Dy2FeSi2 (C2/m)

The starting structure is Materials Project mp-1206589.

VASP relaxed the atoms and the lattice in PBE, with PBE PAW potentials (Si, Fe_pv, Dy_3), a 520 eV cutoff, Gaussian smearing of 0.1 eV and 7×7×3 k-points along the computed cell's own vectors. The spins are collinear and spin–orbit coupling is left out, so no moment has an orbital part. An atom's moment is the part within a sphere round it, so the atoms' moments needn't add up to the cell's. In a test, a search of spin orders like the one below ended with antiparallel spins for three in four known antiferromagnets, and with parallel ones for seven in eight ferromagnets.

Computing times, on virtual CPUs of a shared Intel Xeon server
Method | k-points | Work | Runs | Total CPU time
PBE (VASP) | 7×7×3 | 1 cell of 10 atoms, relaxed | 6 | 4 h
A total includes any relaxation, mostly from another method's geometry, and further runs for band edges, spin states, other properties or references, whose cells and meshes can differ.

The 4f electrons of Dy are frozen in the core, as in Dy³⁺, so no computed moment includes theirs. By Hund's rules the free ion has 10 μB, from spin and orbit together, and a crystal's field can lower that. The PBE formation energy is against the pure elements, each relaxed by the same method, and has no fitted corrections. In a test on known compounds, such values lay typically 0.05 eV per atom from measured enthalpies, and over 0.18 in one case of ten. It doesn't show whether the crystal is stable against other compounds.

The crystal is monoclinic, C2/m (No. 12), with a = 10.512 Å, b = 4.135 Å, c = 9.969 Å, β = 119.5°. These and the sites are of the conventional cell, and the computed one has 10 atoms.

Element | Site | Position | Spin moment in PBE, without the 4f electrons of Dy (μB)
Si | 4i | 0.3437, 0, 0.4355 | 0.00
Si | 4i | 0.5011, 0, 0.1273 | 0.00
Fe | 4i | 0.2721, 0, 0.6233 | 0.00
Dy | 4i | 0.0013, 0, 0.6721 | 0.00
Dy | 4i | 0.1886, 0, 0.1079 | 0.00

Net spin moment of the 10-atom cell, without the 4f electrons of Dy: PBE gives 0.00 μB
Formation energy: PBE gives −0.705 eV/atom
Volume: PBE gives 18.86 Å³ per atom

In PBE the state given has no atom with a moment of 0.1 μB or more, and no gap or one of under 0.1 eV. Its spins started with sizes of 3 μB on Fe. The crystal was first relaxed from a start with parallel spins, and two other patterns of signs were then tried at that geometry. The first state is the one given. The nearest other had antiparallel spins that cancel, and lay within 1 meV per atom of Fe of it, above or below. So small a difference leaves the true order open. The relaxation kept the symmetry of the atoms and their starting spins. Any distortions of under 0.02 Å were then averaged out.